Relaxed structures: Ca2HfO4

Films of Ca2HfO4 with (100) faces were cut to different thicknesses. Each has the bulk's composition, and bare surfaces. Indices refer to the conventional cell of the ordered crystal (Pbam). The in-plane lattice was held at the bulk's, and all atoms relaxed.

Ca2HfO4 (Pbam), relaxed in HSE06 (our DFT code):
{"group": "Pbam", "cell": {"a": 5.709, "b": 9.883, "c": 3.264}, "sites": [["Ca", "4g", 0.0662, 0.3194, 0], ["Hf", "2b", 0, 0, 0.5], ["O", "4g", 0.2275, 0.044, 0], ["O", "4h", 0.1381, 0.8071, 0.5]]}

Ca2HfO4 (Pbam), relaxed in PBEsol (our DFT code):
{"group": "Pbam", "cell": {"a": 5.682, "b": 9.787, "c": 3.249}, "sites": [["Ca", "4g", 0.0674, 0.3196, 0], ["Hf", "2b", 0, 0, 0.5], ["O", "4g", 0.2288, 0.0441, 0], ["O", "4h", 0.138, 0.8054, 0.5]]}

Ca2HfO4 (Pbam), relaxed in r2SCAN+SOC (our DFT code):
{"group": "Pbam", "cell": {"a": 5.709, "b": 9.845, "c": 3.262}, "sites": [["Ca", "4g", 0.0668, 0.3195, 0], ["Hf", "2b", 0, 0, 0.5], ["O", "4g", 0.2277, 0.0445, 0], ["O", "4h", 0.1377, 0.8066, 0.5]]}

Ca2HfO4 (Pbam), relaxed in vdW-DF-C09 (SIESTA):
{"group": "Pbam", "cell": {"a": 5.708, "b": 9.744, "c": 3.26}, "sites": [["Ca", "4g", 0.0677, 0.3193, 0], ["Hf", "2b", 0, 0, 0.5], ["O", "4g", 0.2276, 0.0452, 0], ["O", "4h", 0.1387, 0.8048, 0.5]]}

The (100) surface of Ca2HfO4 (Pbam), 5.7 Å film, relaxed in HSE06 (our DFT code):
14
Lattice="9.8826 0 0 0 3.2637 0 0 0 18.441" pbc="T T F"
O 0.666 0 6.839
O 7.954 1.632 7.2
Ca 2.821 0 7.532
Hf 9.808 1.632 7.856
Ca 6.807 0 8.089
O 1.969 1.632 8.626
O 4.563 0 9.049
O 9.505 0 9.392
O 6.91 1.632 9.815
Ca 1.866 0 10.352
Hf 4.867 1.632 10.585
Ca 7.762 0 10.909
O 3.012 1.632 11.241
O 5.608 0 11.602

The (100) surface of Ca2HfO4 (Pbam), 5.7 Å film, relaxed in PBEsol (our DFT code):
14
Lattice="9.7865 0 0 0 3.2493 0 0 0 18.441" pbc="T T F"
O 0.663 0 6.83
O 7.856 1.625 7.194
Ca 2.806 0 7.517
Hf 9.709 1.625 7.852
Ca 6.74 0 8.111
O 1.968 1.625 8.619
O 4.511 0 9.066
O 9.405 0 9.375
O 6.861 1.625 9.822
Ca 1.847 0 10.33
Hf 4.815 1.625 10.589
Ca 7.699 0 10.924
O 2.962 1.625 11.247
O 5.557 0 11.611

The (100) surface of Ca2HfO4 (Pbam), 5.7 Å film, relaxed in r2SCAN (our DFT code):
14
Lattice="9.8475 0 0 0 3.2631 0 0 0 18.441" pbc="T T F"
O 0.664 0 6.821
O 7.915 1.632 7.191
Ca 2.826 0 7.513
Hf 9.771 1.632 7.84
Ca 6.783 0 8.108
O 1.969 1.632 8.614
O 4.538 0 9.069
O 9.462 0 9.372
O 6.893 1.632 9.827
Ca 1.859 0 10.333
Hf 4.848 1.632 10.601
Ca 7.749 0 10.928
O 2.992 1.632 11.25
O 5.587 0 11.62

The (100) surface of Ca2HfO4 (Pbam), 5.7 Å film, relaxed in r2SCAN+SOC (our DFT code):
14
Lattice="9.8449 0 0 0 3.2623 0 0 0 18.441" pbc="T T F"
O 0.663 0 6.821
O 7.914 1.631 7.191
Ca 2.825 0 7.513
Hf 9.769 1.631 7.839
Ca 6.781 0 8.109
O 1.968 1.631 8.614
O 4.536 0 9.069
O 9.459 0 9.372
O 6.891 1.631 9.827
Ca 1.859 0 10.332
Hf 4.846 1.631 10.602
Ca 7.747 0 10.928
O 2.991 1.631 11.25
O 5.586 0 11.62

The (100) surface of Ca2HfO4 (Pbam), 5.7 Å film, relaxed in vdW-DF-C09 (SIESTA):
14
Lattice="9.7457 0 0 0 3.26 0 0 0 18.441" pbc="T T F"
O 0.66 0 6.802
O 7.806 1.63 7.175
Ca 2.821 0 7.489
Hf 9.664 1.63 7.824
Ca 6.71 0 8.135
O 1.967 1.63 8.598
O 4.482 0 9.092
O 9.355 0 9.349
O 6.839 1.63 9.843
Ca 1.837 0 10.306
Hf 4.792 1.63 10.617
Ca 7.694 0 10.952
O 2.933 1.63 11.266
O 5.533 0 11.639

The (100) surface of Ca2HfO4 (Pbam), 8.5 Å film, relaxed in HSE06 (our DFT code):
21
Lattice="9.8826 0 0 0 3.2637 0 0 0 21.2818" pbc="T T F"
O 0.837 0 6.629
O 7.967 1.632 7.12
Ca 2.905 0 7.569
Hf 9.868 1.632 7.588
Ca 7.024 0 8.259
O 1.966 1.632 8.595
O 9.457 0 9.035
O 4.608 0 9.252
O 6.89 1.632 9.979
Ca 1.645 0 10.282
Hf 4.941 1.632 10.641
Ca 8.237 0 11
O 2.992 1.632 11.303
O 5.274 0 12.03
O 0.426 0 12.247
O 7.917 1.632 12.686
Ca 2.859 0 13.022
Ca 6.978 0 13.713
Hf 0.015 1.632 13.694
O 1.916 1.632 14.162
O 9.045 0 14.653

The (100) surface of Ca2HfO4 (Pbam), 8.5 Å film, relaxed in PBEsol (our DFT code):
21
Lattice="9.7865 0 0 0 3.2493 0 0 0 21.2818" pbc="T T F"
O 0.833 0 6.636
O 7.871 1.625 7.127
Ca 2.889 0 7.565
Hf 9.77 1.625 7.6
Ca 6.947 0 8.275
O 1.962 1.625 8.601
O 9.358 0 9.045
O 4.564 0 9.255
O 6.841 1.625 9.983
Ca 1.632 0 10.275
Hf 4.893 1.625 10.641
Ca 8.155 0 11.007
O 2.945 1.625 11.299
O 5.223 0 12.026
O 0.428 0 12.237
O 7.824 1.625 12.681
Ca 2.839 0 13.007
Ca 6.898 0 13.717
Hf 0.017 1.625 13.682
O 1.916 1.625 14.155
O 8.954 0 14.646

The (100) surface of Ca2HfO4 (Pbam), 8.5 Å film, relaxed in r2SCAN (our DFT code):
21
Lattice="9.8475 0 0 0 3.2631 0 0 0 21.2818" pbc="T T F"
O 0.83 0 6.623
O 7.93 1.632 7.113
Ca 2.906 0 7.555
Hf 9.83 1.632 7.585
Ca 6.993 0 8.265
O 1.965 1.632 8.591
O 9.416 0 9.035
O 4.589 0 9.253
O 6.872 1.632 9.981
Ca 1.641 0 10.274
Hf 4.924 1.632 10.641
Ca 8.207 0 11.008
O 2.976 1.632 11.301
O 5.258 0 12.029
O 0.432 0 12.247
O 7.882 1.632 12.691
Ca 2.855 0 13.017
Ca 6.941 0 13.727
Hf 0.018 1.632 13.697
O 1.917 1.632 14.169
O 9.018 0 14.659

The (100) surface of Ca2HfO4 (Pbam), 8.5 Å film, relaxed in r2SCAN+SOC (our DFT code):
21
Lattice="9.8449 0 0 0 3.2623 0 0 0 21.2818" pbc="T T F"
O 0.829 0 6.623
O 7.928 1.631 7.113
Ca 2.905 0 7.555
Hf 9.827 1.631 7.585
Ca 6.991 0 8.265
O 1.964 1.631 8.59
O 9.413 0 9.035
O 4.588 0 9.253
O 6.869 1.631 9.981
Ca 1.64 0 10.273
Hf 4.922 1.631 10.641
Ca 8.204 0 11.008
O 2.976 1.631 11.3
O 5.257 0 12.029
O 0.432 0 12.247
O 7.881 1.631 12.692
Ca 2.854 0 13.017
Ca 6.939 0 13.727
Hf 0.018 1.631 13.697
O 1.916 1.631 14.169
O 9.016 0 14.659

The (100) surface of Ca2HfO4 (Pbam), 8.5 Å film, relaxed in vdW-DF-C09 (SIESTA):
21
Lattice="9.7457 0 0 0 3.26 0 0 0 21.2818" pbc="T T F"
O 0.823 0 6.619
O 7.825 1.63 7.102
Ca 2.899 0 7.536
Hf 9.724 1.63 7.586
Ca 6.907 0 8.271
O 1.964 1.63 8.585
O 9.312 0 9.037
O 4.544 0 9.255
O 6.818 1.63 9.981
Ca 1.627 0 10.261
Hf 4.873 1.63 10.641
Ca 8.119 0 11.021
O 2.927 1.63 11.301
O 5.202 0 12.027
O 0.433 0 12.245
O 7.782 1.63 12.697
Ca 2.839 0 13.011
Ca 6.847 0 13.745
Hf 0.022 1.63 13.696
O 1.921 1.63 14.179
O 8.922 0 14.662

The (100) surface of Ca2HfO4 (Pbam), 11.4 Å film, relaxed in HSE06 (our DFT code):
28
Lattice="9.8826 0 0 0 3.2637 0 0 0 24.1226" pbc="T T F"
O 0.792 0 6.684
O 7.96 1.632 7.122
Ca 2.849 0 7.568
Hf 9.836 1.632 7.654
Ca 7.014 0 8.238
O 1.942 1.632 8.654
O 4.604 0 9.093
O 9.414 0 9.102
O 6.864 1.632 9.952
Ca 1.582 0 10.339
Hf 4.902 1.632 10.485
Ca 8.083 0 11.099
O 2.995 1.632 11.321
O 5.283 0 11.803
O 0.342 0 12.32
O 7.936 1.632 12.802
Ca 3.142 0 13.024
Hf 9.843 1.632 13.638
Ca 6.523 0 13.784
O 1.923 1.632 14.171
O 4.473 0 15.021
O 9.545 0 15.03
O 6.883 1.632 15.468
Ca 2.073 0 15.885
Hf 4.894 1.632 16.468
Ca 7.79 0 16.555
O 3.019 1.632 17.001
O 5.733 0 17.439

The (100) surface of Ca2HfO4 (Pbam), 11.4 Å film, relaxed in PBEsol (our DFT code):
28
Lattice="9.7865 0 0 0 3.2493 0 0 0 24.1226" pbc="T T F"
O 0.786 0 6.697
O 7.865 1.625 7.134
Ca 2.834 0 7.573
Hf 9.738 1.625 7.672
Ca 6.936 0 8.257
O 1.94 1.625 8.667
O 4.563 0 9.104
O 9.317 0 9.118
O 6.814 1.625 9.96
Ca 1.567 0 10.34
Hf 4.852 1.625 10.491
Ca 8.003 0 11.107
O 2.948 1.625 11.326
O 5.236 0 11.811
O 0.343 0 12.312
O 7.841 1.625 12.796
Ca 3.11 0 13.016
Hf 9.745 1.625 13.632
Ca 6.46 0 13.783
O 1.921 1.625 14.162
O 4.424 0 15.005
O 9.456 0 15.019
O 6.833 1.625 15.455
Ca 2.042 0 15.865
Hf 4.845 1.625 16.451
Ca 7.727 0 16.55
O 2.972 1.625 16.989
O 5.68 0 17.426

The (100) surface of Ca2HfO4 (Pbam), 11.4 Å film, relaxed in r2SCAN (our DFT code):
28
Lattice="9.8475 0 0 0 3.2631 0 0 0 24.1226" pbc="T T F"
O 0.784 0 6.677
O 7.924 1.632 7.113
Ca 2.85 0 7.553
Hf 9.798 1.632 7.65
Ca 6.981 0 8.24
O 1.942 1.632 8.649
O 4.586 0 9.097
O 9.374 0 9.101
O 6.846 1.632 9.95
Ca 1.58 0 10.331
Hf 4.885 1.632 10.488
Ca 8.055 0 11.1
O 2.979 1.632 11.321
O 5.273 0 11.807
O 0.349 0 12.316
O 7.903 1.632 12.802
Ca 3.131 0 13.023
Hf 9.809 1.632 13.635
Ca 6.504 0 13.791
O 1.923 1.632 14.173
O 4.45 0 15.022
O 9.51 0 15.025
O 6.866 1.632 15.474
Ca 2.057 0 15.883
Hf 4.874 1.632 16.472
Ca 7.774 0 16.57
O 3 1.632 17.01
O 5.707 0 17.446

The (100) surface of Ca2HfO4 (Pbam), 11.4 Å film, relaxed in r2SCAN+SOC (our DFT code):
28
Lattice="9.8449 0 0 0 3.2623 0 0 0 24.1226" pbc="T T F"
O 0.783 0 6.677
O 7.922 1.631 7.113
Ca 2.849 0 7.553
Hf 9.795 1.631 7.65
Ca 6.979 0 8.24
O 1.941 1.631 8.648
O 4.585 0 9.098
O 9.371 0 9.1
O 6.844 1.631 9.951
Ca 1.579 0 10.331
Hf 4.884 1.631 10.488
Ca 8.053 0 11.1
O 2.979 1.631 11.32
O 5.272 0 11.807
O 0.349 0 12.316
O 7.901 1.631 12.802
Ca 3.13 0 13.022
Hf 9.806 1.631 13.634
Ca 6.502 0 13.792
O 1.922 1.631 14.172
O 4.449 0 15.022
O 9.507 0 15.024
O 6.863 1.631 15.474
Ca 2.057 0 15.882
Hf 4.873 1.631 16.472
Ca 7.772 0 16.57
O 3 1.631 17.009
O 5.705 0 17.446

The (100) surface of Ca2HfO4 (Pbam), 11.4 Å film, relaxed in vdW-DF-C09 (SIESTA):
28
Lattice="9.7457 0 0 0 3.26 0 0 0 24.1226" pbc="T T F"
O 0.777 0 6.674
O 7.821 1.63 7.099
Ca 2.843 0 7.537
Hf 9.693 1.63 7.652
Ca 6.894 0 8.242
O 1.942 1.63 8.645
O 4.539 0 9.106
O 9.271 0 9.103
O 6.791 1.63 9.943
Ca 1.567 0 10.32
Hf 4.832 1.63 10.492
Ca 7.964 0 11.102
O 2.93 1.63 11.326
O 5.229 0 11.809
O 0.356 0 12.313
O 7.803 1.63 12.796
Ca 3.092 0 13.021
Hf 9.705 1.63 13.631
Ca 6.44 0 13.803
O 1.918 1.63 14.18
O 4.398 0 15.02
O 9.412 0 15.017
O 6.815 1.63 15.477
Ca 2.021 0 15.881
Hf 4.82 1.63 16.47
Ca 7.715 0 16.586
O 2.948 1.63 17.024
O 5.65 0 17.449

The (100) surface of Ca2HfO4 (Pbam), 14.2 Å film, relaxed in HSE06 (our DFT code):
35
Lattice="9.8826 0 0 0 3.2637 0 0 0 26.9634" pbc="T T F"
O 0.836 0 6.659
O 7.988 1.632 7.093
Ca 2.889 0 7.548
Hf 9.867 1.632 7.628
Ca 7.044 0 8.21
O 1.98 1.632 8.63
O 4.606 0 9.14
O 9.44 0 9.059
O 6.887 1.632 9.923
Ca 1.658 0 10.299
Hf 4.943 1.632 10.525
Ca 8.085 0 11.058
O 3.036 1.632 11.363
O 5.34 0 11.848
O 0.381 0 12.179
O 7.953 1.632 12.767
Ca 3.205 0 13.065
Hf 0 1.632 13.482
Ca 6.677 0 13.898
O 1.93 1.632 14.196
O 9.501 0 14.785
O 4.542 0 15.115
O 6.846 1.632 15.6
Ca 1.797 0 15.906
Hf 4.94 1.632 16.438
Ca 8.225 0 16.665
O 2.996 1.632 17.04
O 5.276 0 17.823
O 0.443 0 17.905
O 7.903 1.632 18.333
Ca 2.839 0 18.753
Hf 0.016 1.632 19.336
Ca 6.994 0 19.415
O 1.895 1.632 19.87
O 9.047 0 20.305

The (100) surface of Ca2HfO4 (Pbam), 14.2 Å film, relaxed in PBEsol (our DFT code):
35
Lattice="9.7865 0 0 0 3.2493 0 0 0 26.9634" pbc="T T F"
O 0.83 0 6.679
O 7.893 1.625 7.113
Ca 2.874 0 7.558
Hf 9.769 1.625 7.653
Ca 6.965 0 8.239
O 1.978 1.625 8.649
O 9.344 0 9.083
O 4.564 0 9.159
O 6.837 1.625 9.939
Ca 1.646 0 10.306
Hf 4.894 1.625 10.54
Ca 8.009 0 11.073
O 2.99 1.625 11.375
O 5.294 0 11.864
O 0.383 0 12.179
O 7.859 1.625 12.768
Ca 3.174 0 13.065
Hf 0 1.625 13.482
Ca 6.613 0 13.899
O 1.927 1.625 14.196
O 9.404 0 14.784
O 4.493 0 15.1
O 6.797 1.625 15.588
Ca 1.778 0 15.89
Hf 4.893 1.625 16.424
Ca 8.141 0 16.658
O 2.95 1.625 17.024
O 5.223 0 17.805
O 0.442 0 17.88
O 7.809 1.625 18.315
Ca 2.822 0 18.724
Hf 0.017 1.625 19.31
Ca 6.913 0 19.405
O 1.894 1.625 19.85
O 8.957 0 20.285

The (100) surface of Ca2HfO4 (Pbam), 14.2 Å film, relaxed in r2SCAN (our DFT code):
35
Lattice="9.8475 0 0 0 3.2631 0 0 0 26.9634" pbc="T T F"
O 0.827 0 6.653
O 7.952 1.632 7.087
Ca 2.891 0 7.534
Hf 9.83 1.632 7.626
Ca 7.008 0 8.214
O 1.981 1.632 8.625
O 4.588 0 9.146
O 9.402 0 9.061
O 6.868 1.632 9.922
Ca 1.658 0 10.292
Hf 4.927 1.632 10.531
Ca 8.062 0 11.057
O 3.021 1.632 11.364
O 5.33 0 11.854
O 0.39 0 12.179
O 7.92 1.632 12.763
Ca 3.191 0 13.067
Hf 0 1.632 13.482
Ca 6.656 0 13.897
O 1.927 1.632 14.2
O 9.458 0 14.784
O 4.518 0 15.11
O 6.827 1.632 15.599
Ca 1.786 0 15.906
Hf 4.921 1.632 16.433
Ca 8.189 0 16.672
O 2.979 1.632 17.041
O 5.26 0 17.817
O 0.446 0 17.903
O 7.867 1.632 18.339
Ca 2.839 0 18.749
Hf 0.018 1.632 19.338
Ca 6.957 0 19.43
O 1.896 1.632 19.876
O 9.02 0 20.311

The (100) surface of Ca2HfO4 (Pbam), 14.2 Å film, relaxed in r2SCAN+SOC (our DFT code):
35
Lattice="9.8449 0 0 0 3.2623 0 0 0 26.9634" pbc="T T F"
O 0.826 0 6.653
O 7.95 1.631 7.087
Ca 2.89 0 7.534
Hf 9.827 1.631 7.626
Ca 7.006 0 8.214
O 1.979 1.631 8.624
O 4.586 0 9.147
O 9.399 0 9.061
O 6.866 1.631 9.923
Ca 1.658 0 10.291
Hf 4.926 1.631 10.531
Ca 8.06 0 11.058
O 3.02 1.631 11.363
O 5.329 0 11.854
O 0.39 0 12.18
O 7.919 1.631 12.764
Ca 3.19 0 13.066
Hf 0 1.631 13.482
Ca 6.655 0 13.897
O 1.926 1.631 14.2
O 9.455 0 14.784
O 4.516 0 15.11
O 6.825 1.631 15.6
Ca 1.785 0 15.906
Hf 4.919 1.631 16.432
Ca 8.187 0 16.672
O 2.979 1.631 17.041
O 5.259 0 17.816
O 0.446 0 17.903
O 7.866 1.631 18.339
Ca 2.838 0 18.749
Hf 0.018 1.631 19.338
Ca 6.955 0 19.43
O 1.895 1.631 19.876
O 9.019 0 20.31

The (100) surface of Ca2HfO4 (Pbam), 14.2 Å film, relaxed in vdW-DF-C09 (SIESTA):
35
Lattice="9.7457 0 0 0 3.26 0 0 0 26.9634" pbc="T T F"
O 0.82 0 6.652
O 7.848 1.63 7.078
Ca 2.884 0 7.518
Hf 9.724 1.63 7.63
Ca 6.918 0 8.219
O 1.982 1.63 8.62
O 9.304 0 9.066
O 4.54 0 9.156
O 6.814 1.63 9.916
Ca 1.649 0 10.281
Hf 4.876 1.63 10.537
Ca 7.981 0 11.059
O 2.972 1.63 11.37
O 5.284 0 11.858
O 0.402 0 12.183
O 7.825 1.63 12.751
Ca 3.149 0 13.066
Hf 0 1.63 13.482
Ca 6.596 0 13.898
O 1.921 1.63 14.212
O 9.344 0 14.78
O 4.462 0 15.105
O 6.774 1.63 15.593
Ca 1.765 0 15.905
Hf 4.87 1.63 16.426
Ca 8.097 0 16.682
O 2.932 1.63 17.047
O 5.205 0 17.807
O 0.442 0 17.898
O 7.764 1.63 18.343
Ca 2.828 0 18.744
Hf 0.021 1.63 19.334
Ca 6.862 0 19.446
O 1.898 1.63 19.886
O 8.925 0 20.312
